Relaxed structures: ZnC2Se2

Hydrostatic pressure was applied to ZnC2Se2. The atoms and the lattice relaxed at each pressure.

ZnC2Se2 (Pc), at 2 GPa, relaxed in PBEsol (GPAW):
{"group": "Pc", "cell": {"a": 5.096, "b": 4.388, "c": 6.792, "beta": 106.0}, "sites": [["C", "2a", 0.6449, 0.1701, 0.8892], ["C", "2a", 0.7552, 0.413, 0.7842], ["Se", "2a", 0.2681, 0.016, 0.2474], ["Se", "2a", 0.464, 0.4086, 0.076], ["Zn", "2a", 0.8679, 0.2282, 0.5032]]}

ZnC2Se2 (Pc), at 4 GPa, relaxed in PBEsol (GPAW):
{"group": "Pc", "cell": {"a": 4.993, "b": 4.372, "c": 6.749, "beta": 105.11}, "sites": [["C", "2a", 0.6452, 0.169, 0.8892], ["C", "2a", 0.7575, 0.4124, 0.7823], ["Se", "2a", 0.2638, 0.0164, 0.2512], ["Se", "2a", 0.4616, 0.4097, 0.0772], ["Zn", "2a", 0.8719, 0.2288, 0.5]]}

ZnC2Se2 (Pc), at 6 GPa, relaxed in PBEsol (GPAW):
{"group": "Pc", "cell": {"a": 4.916, "b": 4.357, "c": 6.709, "beta": 104.49}, "sites": [["C", "2a", 0.6456, 0.168, 0.8894], ["C", "2a", 0.7595, 0.4118, 0.7809], ["Se", "2a", 0.2606, 0.0169, 0.2539], ["Se", "2a", 0.4595, 0.4107, 0.0779], ["Zn", "2a", 0.8749, 0.2294, 0.4979]]}

ZnC2Se2 (Pc), at 8 GPa, relaxed in PBEsol (GPAW):
{"group": "Pc", "cell": {"a": 4.849, "b": 4.338, "c": 6.678, "beta": 103.93}, "sites": [["C", "2a", 0.646, 0.1674, 0.8897], ["C", "2a", 0.7611, 0.4117, 0.7798], ["Se", "2a", 0.2577, 0.0166, 0.2563], ["Se", "2a", 0.4576, 0.4118, 0.0784], ["Zn", "2a", 0.8777, 0.2297, 0.4959]]}
